Relaxed structures: TaW3S8

In TaW3S8, one S atom in 16 (site 4 of 4) was replaced by P, Cl or As. All runs used one cell of 24 atoms, in which the atoms and the lattice relaxed.

TaW3S8 (Imm2), relaxed in r2SCAN+D3(BJ):
{"group": "Imm2", "cell": {"a": 3.209, "b": 24.563, "c": 5.563}, "sites": [["S", "4d", 0, 0.0629, 0.3293], ["S", "4d", 0, 0.1871, 0.6668], ["S", "4d", 0, 0.3129, 0.6666], ["S", "4d", 0, 0.4359, 0.3367], ["Ta", "2a", 0, 0, 0.6708], ["W", "2b", 0, 0.5, 0.6637], ["W", "4d", 0, 0.25, 0.3334]]}

TaW3S8 (Imm2), relaxed in rVV10:
{"group": "Imm2", "cell": {"a": 3.254, "b": 24.731, "c": 5.641}, "sites": [["S", "4d", 0, 0.0646, 0.3366], ["S", "4d", 0, 0.1866, 0.6667], ["S", "4d", 0, 0.3134, 0.6668], ["S", "4d", 0, 0.4365, 0.3294], ["Ta", "2b", 0, 0.5, 0.67], ["W", "2a", 0, 0, 0.6642], ["W", "4d", 0, 0.25, 0.3334]]}

P substituting for S (site 4 of 4) in TaW3S8 (Imm2), 1 in 16, relaxed in r2SCAN+D3(BJ):
24
Lattice="-6.4193 0 0 -3.2096 -0.0043 5.5701 -1.6049 12.2578 -2.7942" pbc="T T T"
S -6.419 10.735 -1.84
S -3.21 10.669 -1.841
S -4.814 4.574 -0.939
S -1.605 4.575 -0.935
S -4.816 7.66 -0.935
S -1.604 7.663 -0.937
W -8.024 6.12 0.918
W -4.814 6.113 0.919
S -8.031 10.694 0.896
S -4.808 10.694 0.896
S -4.815 1.553 0.963
P -1.605 1.627 0.967
W -6.488 0.02 1.844
W -3.141 0.02 1.844
S -6.425 4.572 1.845
S -3.204 4.571 1.845
S -6.418 7.66 1.848
S -3.211 7.66 1.85
Ta -6.419 12.251 1.863
S -6.413 1.563 3.701
S -3.216 1.563 3.701
W -9.629 6.113 3.704
W -6.419 6.114 3.704
Ta -8.024 0.005 4.653

P substituting for S (site 4 of 4) in TaW3S8 (Imm2), 1 in 16, relaxed in rVV10:
24
Lattice="-6.5105 0 0 -3.2553 -0.0048 5.6475 -1.6276 12.3479 -2.8342" pbc="T T T"
S -3.255 10.735 -1.867
S -6.51 10.791 -1.868
S -4.882 4.599 -0.953
S -1.626 7.736 -0.952
S -1.628 4.6 -0.949
S -4.884 7.733 -0.949
W -8.138 6.169 0.93
W -4.883 6.162 0.93
S -8.146 10.755 0.909
S -4.875 10.755 0.909
S -4.883 1.578 0.975
P -1.628 1.642 0.983
W -6.571 0.016 1.87
W -3.195 0.016 1.87
S -6.516 4.597 1.869
S -3.25 4.596 1.869
S -6.509 7.733 1.873
S -3.257 7.733 1.874
Ta -6.51 12.336 1.882
S -6.505 1.582 3.755
S -3.261 1.583 3.755
W -9.766 6.161 3.754
W -6.51 6.163 3.754
Ta -8.138 0 4.725

Cl substituting for S (site 4 of 4) in TaW3S8 (Imm2), 1 in 16, relaxed in r2SCAN+D3(BJ):
24
Lattice="-6.4077 0 0 -3.2039 0.0023 5.547 -1.6019 12.3217 -2.7686" pbc="T T T"
S -6.408 10.746 -1.809
S -3.204 10.795 -1.825
S -4.806 4.62 -0.921
S -1.602 4.622 -0.922
S -4.805 7.718 -0.922
S -1.602 7.717 -0.922
W -7.984 12.306 -0.901
W -4.831 12.306 -0.901
S -4.806 1.543 0.944
Cl -1.602 1.608 0.943
W -8.01 6.171 0.928
W -4.806 6.171 0.926
S -7.999 10.724 0.898
S -4.817 10.725 0.898
Ta -9.612 12.303 1.848
Ta -6.408 12.301 1.821
S -6.407 4.624 1.853
S -3.205 4.624 1.853
S -6.408 7.718 1.852
S -3.204 7.718 1.851
S -6.412 1.564 3.681
S -3.2 1.564 3.681
W -9.611 6.171 3.702
W -6.409 6.171 3.702

Cl substituting for S (site 4 of 4) in TaW3S8 (Imm2), 1 in 16, relaxed in rVV10:
24
Lattice="-6.4987 0 0 -3.2493 0.0025 5.6251 -1.6247 12.4071 -2.807" pbc="T T T"
S -3.249 10.86 -1.85
S -6.499 10.807 -1.836
S -4.874 4.636 -0.933
S -1.624 4.638 -0.934
S -4.873 7.783 -0.935
S -1.625 7.782 -0.935
W -8.094 12.394 -0.912
W -4.903 12.394 -0.912
W -8.123 6.212 0.941
W -4.874 6.211 0.94
S -8.112 10.786 0.912
S -4.885 10.786 0.912
S -4.874 1.57 0.956
Cl -1.625 1.641 0.954
Ta -6.499 12.388 1.844
S -6.497 4.64 1.88
S -3.25 4.64 1.88
S -6.499 7.783 1.879
S -3.249 7.783 1.878
Ta -9.748 12.389 1.875
S -6.503 1.59 3.733
S -3.245 1.59 3.733
W -9.747 6.212 3.755
W -6.5 6.211 3.755

As substituting for S (site 4 of 4) in TaW3S8 (Imm2), 1 in 16, relaxed in r2SCAN+D3(BJ):
24
Lattice="-6.4228 0.0001 0 -3.2114 0.0018 5.567 -1.6059 12.3523 -2.7799" pbc="T T T"
S -3.212 10.748 -1.826
S -6.423 10.79 -1.82
S -4.817 4.639 -0.93
S -1.606 4.643 -0.93
S -4.818 7.729 -0.929
S -1.606 7.73 -0.93
W -8.082 12.338 -0.946
W -4.763 12.338 -0.946
W -8.029 6.187 0.926
W -4.817 6.185 0.925
S -8.032 10.76 0.9
S -4.814 10.76 0.9
S -4.817 1.527 0.959
As -1.605 1.777 0.968
S -6.424 4.643 1.855
S -3.21 4.643 1.855
S -6.422 7.731 1.853
S -3.212 7.73 1.853
Ta -9.634 12.329 1.881
Ta -6.423 12.299 1.878
S -6.416 1.525 3.701
S -3.217 1.525 3.701
W -9.634 6.187 3.71
W -6.424 6.187 3.71

As substituting for S (site 4 of 4) in TaW3S8 (Imm2), 1 in 16, relaxed in rVV10:
24
Lattice="-6.513 0.0002 0 -3.2565 0.0031 5.6436 -1.6287 12.459 -2.8152" pbc="T T T"
S -3.257 10.828 -1.847
S -6.513 10.862 -1.845
W -8.187 12.439 -0.958
W -4.839 12.439 -0.958
S -4.885 4.672 -0.94
S -1.629 4.677 -0.941
S -4.885 7.813 -0.941
S -1.628 7.814 -0.941
W -8.142 6.246 0.94
W -4.885 6.244 0.939
S -8.145 10.836 0.916
S -4.881 10.836 0.916
S -4.884 1.549 0.968
As -1.628 1.814 0.984
S -6.514 4.678 1.883
S -3.257 4.678 1.883
S -6.513 7.815 1.88
S -3.257 7.815 1.88
Ta -9.77 12.43 1.91
Ta -6.513 12.396 1.904
S -6.506 1.543 3.754
S -3.263 1.543 3.754
W -9.769 6.247 3.763
W -6.514 6.247 3.763
